Orthorhombic LiAgGeO3 from first principles

LiAgGeO3 was built from LiAgCO3 (Pm; itself made from Ag2CO3 by substitution) by replacing C by Ge.

Method
We optimised the atoms and lattice with plane-wave PBE in VASP, keeping the symmetry. We then ran the hybrid HSE06@PBE (GPAW) on the result. For comparison we relaxed it with the machine-learned potential MACE-MPA-0.

Computing times, on virtual CPUs of a shared server
Method | k-points | One run
PBE (VASP) | 7×3×5 | not given
r2SCAN (VASP) | 7×3×5 | not given
HSE06@PBE (GPAW) | 4×2×3 | 3.1 min on 4 CPUs
MACE-MPA-0 | n/a | under 1 s on 1 CPU
One run is the wall time to compute the 12-atom cell from scratch, at fixed geometry with those k-points, plus any analysis of its bands, orbitals and charges, which differs between methods.

The cell's proportions changed by 29% as it relaxed. A machine-learned potential finds that this structure, once disturbed, distorts and gains at least 7 meV per atom.

Structure
data_LiAgGeO3
_symmetry_space_group_name_H-M 'Pmm2'
_symmetry_Int_Tables_number 25
_cell_length_a 3.083
_cell_length_b 10.68
_cell_length_c 5.11
_cell_angle_alpha 90
_cell_angle_beta 90
_cell_angle_gamma 90
loop_
_atom_site_label
_atom_site_fract_x
_atom_site_fract_y
_atom_site_fract_z
Li1 0.5 0.1793 0.6359
Ge1 0.5 0.5 0.7925
Ge2 0 0 0.2335
O1 0 0.1333 0.4333
O2 0.5 0.3566 0.64
O3 0 0.5 0.0103
O4 0.5 0 0.0289
Ag1 0 0.3253 0.2582

Properties
Property | Method and value
Band gap (eV) | PBE gives 0.60, HSE06@PBE gives 1.92
Formation energy (eV/atom) | PBE gives −1.317, MACE-MPA-0 gives −1.444
Volume per atom (Å³) | PBE gives 14.02, MACE-MPA-0 gives 13.80
Harmonic-mean electron mass (m_e) | PBE gives 0.413
Harmonic-mean hole mass (m_e) | PBE gives 1.10

In PBE the gap is indirect; the valence edge is mainly Ag d and O p.

Stability
At 0 K, MACE-MPA-0 finds it unstable against strain.